Relaxed structures: Ga4PSb3

In Ga4PSb3, every Ga atom was replaced by B, Al or In. Each began in the structure of Ga4PSb3, and the atoms and the lattice relaxed within its symmetry.

Ga4PSb3 (Cm), relaxed in PBEsol (VASP):
{"group": "Cm", "cell": {"a": 15.599, "b": 4.192, "c": 7.258, "beta": 117.63}, "sites": [["Ga", "2a", 0.2493, 0, 0.9183], ["Ga", "2a", 0.2629, 0.5, 0.4257], ["Ga", "2a", 0.49, 0, 0.8057], ["Ga", "2a", 0.4992, 0.5, 0.3523], ["P", "2a", 0.4377, 0.5, 0.6016], ["Sb", "2a", 0.182, 0.5, 0.0163], ["Sb", "2a", 0.1914, 0, 0.5225], ["Sb", "2a", 0.4373, 0, 0.1074]]}

B4PSb3 (Cm), relaxed in PBEsol (VASP):
{"group": "Cm", "cell": {"a": 13.274, "b": 3.559, "c": 6.173, "beta": 117.43}, "sites": [["B", "2a", 0.249, 0, 0.9178], ["B", "2a", 0.2656, 0.5, 0.4283], ["B", "2a", 0.4891, 0, 0.7997], ["B", "2a", 0.4983, 0.5, 0.3571], ["P", "2a", 0.4367, 0.5, 0.5982], ["Sb", "2a", 0.1831, 0.5, 0.0164], ["Sb", "2a", 0.192, 0, 0.5247], ["Sb", "2a", 0.4361, 0, 0.1077]]}

Al4PSb3 (Cm), relaxed in PBEsol (VASP):
{"group": "Cm", "cell": {"a": 15.713, "b": 4.224, "c": 7.314, "beta": 117.7}, "sites": [["Al", "2a", 0.0009, 0, 0.6463], ["Al", "2a", 0.0108, 0.5, 0.1958], ["Al", "2a", 0.2364, 0, 0.5742], ["Al", "2a", 0.2507, 0.5, 0.0818], ["P", "2a", 0.0619, 0, 0.3968], ["Sb", "2a", 0.0619, 0.5, 0.8921], ["Sb", "2a", 0.3085, 0.5, 0.4787], ["Sb", "2a", 0.3192, 0, 0.9845]]}

In4PSb3 (Cm), relaxed in PBEsol (VASP):
{"group": "Cm", "cell": {"a": 16.672, "b": 4.485, "c": 7.767, "beta": 117.71}, "sites": [["In", "2a", 0.0007, 0, 0.6492], ["In", "2a", 0.0097, 0.5, 0.1929], ["In", "2a", 0.2379, 0, 0.5749], ["In", "2a", 0.2506, 0.5, 0.0815], ["P", "2a", 0.0619, 0, 0.3971], ["Sb", "2a", 0.0621, 0.5, 0.893], ["Sb", "2a", 0.309, 0.5, 0.4782], ["Sb", "2a", 0.3182, 0, 0.9833]]}

Al4PSb3 (Cm), held on the lattice of Ga4PSb3, relaxed in PBEsol (VASP):
{"group": "Cm", "cell": {"a": 15.599, "b": 4.192, "c": 7.258, "beta": 117.63}, "sites": [["Al", "2a", 0.0005, 0, 0.6456], ["Al", "2a", 0.0113, 0.5, 0.1964], ["Al", "2a", 0.2361, 0, 0.5747], ["Al", "2a", 0.2506, 0.5, 0.0815], ["P", "2a", 0.0618, 0, 0.3964], ["Sb", "2a", 0.0617, 0.5, 0.8917], ["Sb", "2a", 0.3084, 0.5, 0.4789], ["Sb", "2a", 0.3198, 0, 0.985]]}
